Relaxed structures: GaAs

Biaxial strain was applied to GaAs in the (001) plane. Positive strain is tensile. The atoms and the rest of the lattice relaxed, so that the only stress is the imposed one.

GaAs (F-43m), -1% biaxial strain in the (001) plane, relaxed in PBE (GPAW):
{"group": "I-4m2", "cell": {"a": 4.038, "c": 5.818}, "sites": [["As", "2d", 0, 0.5, 0.75], ["Ga", "2a", 0, 0, 0]]}

GaAs (F-43m), -2% biaxial strain in the (001) plane, relaxed in PBE (GPAW):
{"group": "I-4m2", "cell": {"a": 3.997, "c": 5.868}, "sites": [["As", "2d", 0, 0.5, 0.75], ["Ga", "2a", 0, 0, 0]]}

GaAs (F-43m), -3% biaxial strain in the (001) plane, relaxed in PBE (GPAW):
{"group": "I-4m2", "cell": {"a": 3.956, "c": 5.918}, "sites": [["As", "2d", 0, 0.5, 0.75], ["Ga", "2a", 0, 0, 0]]}

GaAs (F-43m), -3% biaxial strain in the (001) plane, other dimensions held, relaxed in PBE (GPAW):
{"group": "I-4m2", "cell": {"a": 3.956, "c": 5.768}, "sites": [["As", "2d", 0, 0.5, 0.75], ["Ga", "2a", 0, 0, 0]]}
